Relaxed structures: BeCd3Zn2Te6

In BeCd3Zn2Te6, one Zn atom in 4 (site 1 of 2) was replaced by Li or Mn. All runs used one cell of 24 atoms, in which the atoms and the lattice relaxed.

BeCd3Zn2Te6 (P1), relaxed in r2SCAN (our DFT code):
24
Lattice="0.0017 -4.3814 7.2707 -0.0022 -4.3814 -7.2707 11.5391 2.1913 0.0031" pbc="T T T"
Te 9.057 -2.19 -6.473
Cd 1.396 -2.191 -3.667
Cd 8.864 -2.19 -3.657
Be 5.068 -4.382 -3.608
Te 6.154 -2.191 -2.858
Te 10.303 -4.38 -2.656
Te 10.303 0.001 -2.656
Te 2.834 -4.382 -2.634
Cd 6.338 -6.572 -0.021
Zn 2.609 -4.381 0.027
Zn 10.307 -4.38 -0.025
Cd 6.338 -2.191 -0.021
Zn 2.609 0 0.027
Zn 10.307 0.001 -0.025
Te 1.296 -6.572 0.783
Te 1.297 -2.19 0.783
Te 9.059 -2.19 0.797
Te 4.999 -4.381 1.178
Te 4.999 0 1.178
Cd 1.398 -2.191 3.603
Cd 8.866 -2.19 3.614
Be 5.07 -4.382 3.663
Te 6.156 -2.191 4.413
Te 2.836 -4.382 4.637

BeCd3Zn2Te6 (P1), relaxed in vdW-DF3-opt2 (Quantum ESPRESSO):
24
Lattice="0.0015 -4.3735 7.278 -0.0023 -4.3735 -7.278 11.5351 2.1877 0.003" pbc="T T T"
Te 9.046 -2.185 -6.478
Cd 1.402 -2.187 -3.677
Cd 8.854 -2.185 -3.661
Be 5.074 -4.374 -3.609
Te 6.142 -2.188 -2.863
Te 10.304 -4.371 -2.659
Te 10.304 0.002 -2.659
Te 2.844 -4.374 -2.637
Cd 6.33 -6.56 -0.027
Zn 2.613 -4.373 0.027
Zn 10.299 -4.371 -0.025
Cd 6.33 -2.187 -0.027
Zn 2.613 0 0.027
Zn 10.299 0.002 -0.025
Te 1.294 -6.56 0.782
Te 1.294 -2.186 0.782
Te 9.048 -2.185 0.8
Te 4.999 -4.374 1.192
Te 4.999 0 1.192
Cd 1.404 -2.187 3.601
Cd 8.856 -2.185 3.617
Be 5.076 -4.374 3.669
Te 6.143 -2.188 4.415
Te 2.846 -4.374 4.641

BeCd3Zn2Te6 (P1), relaxed in r2SCAN+rVV10 (our DFT code):
24
Lattice="0.0003 -4.3522 7.2357 -0.0008 -4.3523 -7.2358 11.4762 2.1768 0.0009" pbc="T T T"
Te 9.006 -2.175 -6.444
Cd 1.39 -2.176 -3.654
Be 5.046 -4.353 -3.589
Cd 8.815 -2.175 -3.644
Te 6.123 -2.177 -2.844
Te 2.82 -4.353 -2.619
Te 10.25 -4.351 -2.644
Te 10.25 0.001 -2.644
Cd 6.301 -6.528 -0.025
Zn 2.594 -4.352 0.026
Zn 10.249 -4.351 -0.026
Cd 6.302 -2.176 -0.025
Zn 2.594 0.001 0.026
Zn 10.25 0.001 -0.026
Te 1.287 -6.528 0.778
Te 1.287 -2.176 0.778
Te 9.007 -2.175 0.791
Te 4.97 -4.352 1.174
Te 4.97 0 1.174
Be 5.047 -4.353 3.646
Cd 1.39 -2.176 3.582
Cd 8.816 -2.175 3.592
Te 6.123 -2.177 4.392
Te 2.821 -4.353 4.617

BeCd3Zn2Te6 (P1), relaxed in HSE06 (our DFT code):
24
Lattice="0.0027 -4.3895 7.2724 -0.0023 -4.3895 -7.2724 11.5595 2.1942 0.0039" pbc="T T T"
Te 9.062 -2.195 -6.47
Cd 1.401 -2.195 -3.663
Cd 8.873 -2.195 -3.652
Be 5.081 -4.39 -3.61
Te 6.156 -2.195 -2.859
Te 10.319 -4.389 -2.666
Te 10.319 0 -2.666
Te 2.848 -4.39 -2.648
Cd 6.346 -6.584 -0.018
Zn 2.621 -4.39 0.027
Zn 10.322 -4.39 -0.023
Cd 6.346 -2.195 -0.018
Zn 2.621 0 0.027
Zn 10.321 0 -0.023
Te 1.302 -6.584 0.787
Te 1.302 -2.195 0.787
Te 9.065 -2.195 0.802
Te 5.021 -4.39 1.185
Te 5.02 0 1.185
Cd 1.404 -2.195 3.609
Cd 8.876 -2.195 3.62
Be 5.083 -4.39 3.662
Te 6.158 -2.195 4.413
Te 2.85 -4.39 4.624

Li substituting for Zn (site 1 of 2) in BeCd3Zn2Te6 (P1), 1 in 4, relaxed in r2SCAN (our DFT code):
24
Lattice="0.0025 -4.3201 7.3148 -0.0036 -4.3207 -7.3153 11.6238 2.1616 0.0049" pbc="T T T"
Te 9.069 -2.166 -6.492
Be 5.078 -4.319 -3.699
Cd 1.403 -2.195 -3.743
Cd 8.922 -2.161 -3.668
Te 6.215 -2.181 -2.851
Te 2.894 -4.321 -2.689
Te 10.401 0.009 -2.652
Te 10.403 -4.326 -2.646
Cd 6.361 -6.431 -0.013
Zn 10.396 -4.351 0.002
Li 2.686 -4.32 -0.001
Cd 6.401 -2.205 -0.003
Zn 2.574 -0.002 0.033
Zn 10.404 0.032 -0.007
Te 1.261 -6.486 0.787
Te 1.263 -2.156 0.788
Te 9.126 -2.154 0.804
Te 5.009 -0.003 1.14
Te 5.053 -4.311 1.269
Cd 8.919 -2.156 3.621
Cd 1.406 -2.126 3.573
Be 5.143 -4.321 3.71
Te 6.218 -2.138 4.457
Te 2.865 -4.321 4.674

Li substituting for Zn (site 1 of 2) in BeCd3Zn2Te6 (P1), 1 in 4, relaxed in PBEsol (our DFT code):
24
Lattice="0.0033 -4.2683 7.2432 -0.0048 -4.2688 -7.2436 11.5084 2.1361 0.0065" pbc="T T T"
Te 8.968 -2.139 -6.423
Be 5.039 -4.267 -3.663
Cd 1.39 -2.165 -3.709
Cd 8.83 -2.135 -3.628
Te 6.149 -2.158 -2.822
Te 2.868 -4.269 -2.663
Te 10.305 -4.275 -2.619
Te 10.302 0.011 -2.626
Cd 6.293 -6.349 -0.014
Li 2.67 -4.269 -0.012
Zn 10.291 -4.298 0.007
Cd 6.33 -2.182 -0.005
Zn 2.549 -0.002 0.035
Zn 10.299 0.032 -0.003
Te 1.255 -6.392 0.776
Te 1.256 -2.147 0.777
Te 9.024 -2.128 0.797
Te 4.96 -0.003 1.129
Te 4.99 -4.258 1.266
Cd 1.394 -2.103 3.536
Cd 8.827 -2.129 3.585
Be 5.1 -4.269 3.685
Te 6.152 -2.109 4.415
Te 2.841 -4.269 4.631

Li substituting for Zn (site 1 of 2) in BeCd3Zn2Te6 (P1), 1 in 4, relaxed in vdW-DF3-opt2 (Quantum ESPRESSO):
24
Lattice="0.0027 -4.3005 7.3206 -0.0044 -4.3008 -7.3209 11.6196 2.1524 0.0057" pbc="T T T"
Te 9.054 -2.154 -6.49
Cd 1.41 -2.185 -3.757
Be 5.082 -4.299 -3.7
Cd 8.913 -2.151 -3.665
Te 6.203 -2.173 -2.855
Te 2.905 -4.301 -2.674
Te 10.408 0.013 -2.653
Te 10.411 -4.309 -2.645
Cd 6.349 -6.392 -0.017
Li 2.694 -4.301 -0.014
Zn 10.395 -4.333 0.007
Cd 6.387 -2.203 -0.008
Zn 2.574 -0.003 0.038
Zn 10.4 0.034 -0.004
Te 1.273 -6.43 0.777
Te 1.273 -2.173 0.779
Te 9.109 -2.144 0.802
Te 5.006 -0.003 1.153
Te 5.015 -4.29 1.284
Cd 1.414 -2.116 3.566
Cd 8.908 -2.145 3.619
Be 5.145 -4.3 3.722
Te 6.207 -2.126 4.459
Te 2.877 -4.302 4.684

Li substituting for Zn (site 1 of 2) in BeCd3Zn2Te6 (P1), 1 in 4, relaxed in r2SCAN+rVV10 (our DFT code):
24
Lattice="0.0015 -4.285 7.2795 -0.0029 -4.2856 -7.28 11.5624 2.1443 0.0036" pbc="T T T"
Te 9.017 -2.148 -6.461
Be 5.056 -4.284 -3.679
Cd 1.397 -2.175 -3.729
Cd 8.875 -2.144 -3.654
Te 6.185 -2.165 -2.837
Te 2.88 -4.285 -2.668
Te 10.354 -4.293 -2.633
Te 10.351 0.01 -2.641
Cd 6.324 -6.375 -0.017
Li 2.674 -4.286 -0.005
Zn 10.341 -4.316 0.001
Cd 6.364 -2.189 -0.007
Zn 2.562 -0.002 0.034
Zn 10.349 0.032 -0.009
Te 1.256 -6.424 0.78
Te 1.257 -2.148 0.782
Te 9.072 -2.136 0.796
Te 4.981 -0.003 1.136
Te 5.013 -4.275 1.267
Cd 1.399 -2.11 3.553
Cd 8.87 -2.138 3.596
Be 5.118 -4.285 3.697
Te 6.187 -2.119 4.436
Te 2.851 -4.286 4.658

Li substituting for Zn (site 1 of 2) in BeCd3Zn2Te6 (P1), 1 in 4, relaxed in HSE06 (our DFT code):
24
Lattice="0.0149 -4.3636 7.3162 0.0048 -4.3674 -7.3186 11.5236 2.1562 0.0086" pbc="T T T"
Te 9.006 -2.208 -6.485
Be 5.057 -4.387 -3.7
Cd 1.414 -2.228 -3.741
Cd 8.861 -2.206 -3.664
Te 6.147 -2.22 -2.849
Te 2.876 -4.374 -2.696
Te 10.313 -4.391 -2.656
Te 10.302 -0.013 -2.659
Cd 6.307 -6.512 -0.008
Li 2.662 -4.36 -0.015
Zn 10.317 -4.408 -0.002
Cd 6.326 -2.239 0.001
Zn 2.545 -0.002 0.035
Zn 10.307 0.01 -0.006
Te 1.297 -6.548 0.791
Te 1.282 -2.192 0.792
Te 9.054 -2.2 0.814
Te 4.995 -0.018 1.156
Te 5.03 -4.375 1.274
Cd 1.417 -2.158 3.575
Cd 8.862 -2.202 3.629
Be 5.116 -4.386 3.704
Te 6.153 -2.179 4.462
Te 2.85 -4.372 4.664

Mn substituting for Zn (site 1 of 2) in BeCd3Zn2Te6 (P1), 1 in 4, spin-polarized, relaxed in r2SCAN (our DFT code):
24
Lattice="0.0012 -4.397 7.2912 -0.0017 -4.3974 -7.2914 11.5672 2.1993 0.0024" pbc="T T T"
Te 9.06 -2.201 -6.484
Be 5.09 -4.397 -3.654
Cd 1.392 -2.194 -3.675
Cd 8.889 -2.198 -3.661
Te 6.175 -2.208 -2.86
Te 2.853 -4.397 -2.697
Te 10.324 -4.398 -2.658
Te 10.323 0.003 -2.66
Cd 6.349 -6.593 -0.026
Mn 2.618 -4.397 0.025
Zn 10.309 -4.411 -0.024
Cd 6.374 -2.2 -0.021
Zn 2.61 -0.001 0.022
Zn 10.313 0.015 -0.025
Te 1.266 -6.637 0.796
Te 1.267 -2.157 0.797
Te 9.094 -2.196 0.803
Te 5.067 -4.393 1.218
Te 5.016 -0.003 1.155
Cd 1.395 -2.203 3.618
Cd 8.889 -2.197 3.623
Be 5.106 -4.398 3.695
Te 6.175 -2.189 4.427
Te 2.847 -4.398 4.646

Mn substituting for Zn (site 1 of 2) in BeCd3Zn2Te6 (P1), 1 in 4, spin-polarized, relaxed in PBEsol (our DFT code):
24
Lattice="0.0007 -4.3488 7.2113 -0.0013 -4.349 -7.2114 11.4357 2.1752 0.0016" pbc="T T T"
Te 8.951 -2.174 -6.414
Be 5.042 -4.349 -3.605
Cd 1.384 -2.176 -3.638
Cd 8.787 -2.174 -3.622
Te 6.099 -2.183 -2.833
Te 2.826 -4.349 -2.64
Te 10.212 -4.349 -2.634
Te 10.211 0.003 -2.634
Cd 6.268 -6.517 -0.027
Zn 10.195 -4.359 -0.02
Mn 2.587 -4.348 0.024
Cd 6.288 -2.179 -0.023
Zn 2.581 -0.001 0.019
Zn 10.196 0.012 -0.02
Te 1.267 -6.545 0.78
Te 1.265 -2.152 0.78
Te 8.978 -2.173 0.793
Te 4.981 -4.345 1.199
Te 4.959 -0.003 1.15
Cd 1.386 -2.174 3.573
Cd 8.787 -2.173 3.584
Be 5.055 -4.35 3.654
Te 6.099 -2.167 4.375
Te 2.817 -4.349 4.591

Mn substituting for Zn (site 1 of 2) in BeCd3Zn2Te6 (P1), 1 in 4, spin-polarized, relaxed in r2SCAN+rVV10 (our DFT code):
24
Lattice="-0.0003 -4.3668 7.2555 -0.0003 -4.3672 -7.2558 11.5025 2.1843 0.0001" pbc="T T T"
Te 9.005 -2.185 -6.454
Cd 1.386 -2.178 -3.661
Be 5.068 -4.366 -3.635
Cd 8.84 -2.183 -3.648
Te 6.143 -2.194 -2.846
Te 2.84 -4.367 -2.681
Te 10.27 -4.368 -2.646
Te 10.269 0.004 -2.648
Cd 6.309 -6.547 -0.031
Mn 2.603 -4.367 0.024
Zn 10.248 -4.381 -0.025
Cd 6.337 -2.185 -0.025
Zn 2.596 -0.001 0.021
Zn 10.252 0.015 -0.027
Te 1.256 -6.592 0.791
Te 9.04 -2.18 0.797
Te 1.256 -2.143 0.792
Te 5.036 -4.362 1.215
Te 4.987 -0.003 1.15
Cd 1.387 -2.189 3.596
Cd 8.838 -2.181 3.601
Be 5.082 -4.368 3.68
Te 6.141 -2.173 4.405
Te 2.832 -4.368 4.627

Mn substituting for Zn (site 1 of 2) in BeCd3Zn2Te6 (P1), 1 in 4, spin-polarized, relaxed in HSE06 (our DFT code):
24
Lattice="0.0023 -4.4063 7.295 -0.0022 -4.4064 -7.2951 11.5899 2.2032 0.0036" pbc="T T T"
Te 9.066 -2.207 -6.482
Be 5.105 -4.406 -3.657
Cd 1.397 -2.198 -3.671
Cd 8.9 -2.204 -3.658
Te 6.178 -2.213 -2.862
Te 2.868 -4.406 -2.722
Te 10.341 -4.408 -2.668
Te 10.34 0.002 -2.67
Cd 6.361 -6.607 -0.023
Mn 2.632 -4.406 0.025
Zn 10.323 -4.421 -0.022
Cd 6.385 -2.204 -0.019
Zn 2.624 -0.002 0.023
Zn 10.328 0.014 -0.024
Te 1.266 -6.658 0.803
Te 1.267 -2.156 0.804
Te 9.101 -2.2 0.808
Te 5.098 -4.402 1.229
Te 5.04 -0.003 1.162
Cd 1.399 -2.209 3.626
Cd 8.9 -2.203 3.631
Be 5.119 -4.407 3.697
Te 6.179 -2.194 4.429
Te 2.862 -4.407 4.635
